Relaxed structures: CuAgAl2Te4

The Al and Ag atoms of CuAgAl2Te4 were arranged in different patterns on the sites that they share. All patterns used one cell of 16 atoms with 6 of these sites, and the atoms and the lattice relaxed.

CuAgAl2Te4 (C2), relaxed in r2SCAN (VASP):
{"group": "C2", "cell": {"a": 8.749, "b": 12.108, "c": 6.188, "beta": 134.98}, "sites": [["Ag", "2b", 0, 0.7501, 0.5], ["Al", "2a", 0, 0.5001, 0], ["Al", "2b", 0, 0.25, 0.5], ["Cu", "2a", 0, 0.9998, 0], ["Te", "4c", 0.2373, 0.1194, 0.981], ["Te", "4c", 0.2434, 0.3807, 0.5059]]}

CuAgAl2Te4 (C2), relaxed in PBEsol (VASP):
{"group": "C2", "cell": {"a": 8.668, "b": 12.075, "c": 6.131, "beta": 134.99}, "sites": [["Ag", "2b", 0, 0.75, 0.5], ["Al", "2a", 0, 0.5, 0], ["Al", "2b", 0, 0.25, 0.5], ["Cu", "2a", 0, 0, 0], ["Te", "4c", 0.2378, 0.1195, 0.4891], ["Te", "4c", 0.2487, 0.3805, 0.9865]]}

CuAgAl2Te4 (C2), relaxed in LDA (SIESTA):
{"group": "C2", "cell": {"a": 8.637, "b": 12.022, "c": 6.109, "beta": 134.98}, "sites": [["Ag", "2b", 0, 0.75, 0.5], ["Al", "2a", 0, 0.5001, 0], ["Al", "2b", 0, 0.25, 0.5], ["Cu", "2a", 0, 0.9999, 0], ["Te", "4c", 0.238, 0.1197, 0.9859], ["Te", "4c", 0.2478, 0.3803, 0.5096]]}

CuAgAl2Te4 (Aem2), relaxed in PBEsol (VASP):
{"group": "Aem2", "cell": {"a": 8.632, "b": 8.629, "c": 12.247}, "sites": [["Ag", "4a", 0, 0, 0.4932], ["Al", "4b", 0.5, 0, 0.0103], ["Al", "4c", 0.2424, 0.25, 0.2495], ["Cu", "4c", 0.2583, 0.25, 0.7495], ["Te", "4c", 0.0093, 0.25, 0.8604], ["Te", "4c", 0.4977, 0.25, 0.8763], ["Te", "8d", 0.2514, 0.0062, 0.6304]]}

CuAgAl2Te4 (Aem2), relaxed in LDA (SIESTA):
{"group": "Aem2", "cell": {"a": 8.598, "b": 8.589, "c": 12.206}, "sites": [["Ag", "4a", 0, 0, 0.4937], ["Al", "4b", 0.5, 0, 0.01], ["Al", "4c", 0.2401, 0.25, 0.2496], ["Cu", "4c", 0.2619, 0.25, 0.7495], ["Te", "4c", 0.0115, 0.25, 0.8604], ["Te", "4c", 0.4992, 0.25, 0.3764], ["Te", "8d", 0.2518, 0.0056, 0.6302]]}

CuAgAl2Te4 (P1), relaxed in PBEsol (VASP):
16
Lattice="-3.0579 3.067 -6.112 3.0432 -3.0481 -6.095 -6.1196 -6.1336 0.0022" pbc="T T T"
Al -3.145 0.055 -8.99
Te -4.523 -4.596 -7.651
Te -1.604 -1.571 -7.537
Ag -6.113 -0.045 -6.113
Al -0.068 0.042 -6.119
Cu -3.102 -3.1 -6.049
Te -7.682 -4.504 -4.676
Te -4.534 -1.608 -4.616
Te 1.56 -1.583 -4.636
Te -1.555 -4.522 -4.549
Al -6.008 -3.121 -3.215
Ag -3.017 -0.006 -3.066
Al -3.096 -6.048 -3.047
Te -4.69 -4.643 -1.516
Te -1.473 -1.459 -1.418
Cu -6.097 -6.132 -0.044

CuAgAl2Te4 (P1), relaxed in LDA (SIESTA):
16
Lattice="-3.0467 3.0567 -6.0878 3.0313 -3.0359 -6.0696 -6.0985 -6.1131 0.0028" pbc="T T T"
Al -3.139 0.056 -8.951
Te -4.513 -4.59 -7.625
Te -1.601 -1.564 -7.509
Ag -6.103 -0.055 -6.089
Al -0.068 0.036 -6.093
Cu -3.096 -3.1 -6.03
Te -7.635 -4.478 -4.658
Te -4.506 -1.591 -4.595
Te 1.547 -1.575 -4.606
Te -1.551 -4.51 -4.524
Al -5.975 -3.098 -3.205
Ag -2.992 0.015 -3.057
Al -3.087 -6.03 -3.031
Te -4.681 -4.632 -1.518
Te -1.477 -1.459 -1.41
Cu -6.082 -6.113 -0.038

CuAgAl2Te4 (Ama2), relaxed in PBEsol (VASP):
{"group": "Ama2", "cell": {"a": 8.667, "b": 8.633, "c": 12.244}, "sites": [["Ag", "4a", 0, 0, 0.5047], ["Al", "4a", 0, 0, 0.9916], ["Al", "4b", 0.25, 0.2733, 0.2502], ["Cu", "4b", 0.25, 0.2455, 0.7522], ["Te", "4b", 0.25, 0.0119, 0.6303], ["Te", "4b", 0.25, 0.4976, 0.6304], ["Te", "8c", 0.0047, 0.2517, 0.8703]]}

CuAgAl2Te4 (Ama2), relaxed in LDA (SIESTA):
{"group": "Ama2", "cell": {"a": 8.634, "b": 8.601, "c": 12.204}, "sites": [["Ag", "4a", 0, 0, 0.5042], ["Al", "4a", 0, 0, 0.992], ["Al", "4b", 0.25, 0.2739, 0.2499], ["Cu", "4b", 0.25, 0.2469, 0.7523], ["Te", "4b", 0.25, 0.0123, 0.6302], ["Te", "4b", 0.25, 0.4987, 0.6305], ["Te", "8c", 0.004, 0.2511, 0.8704]]}
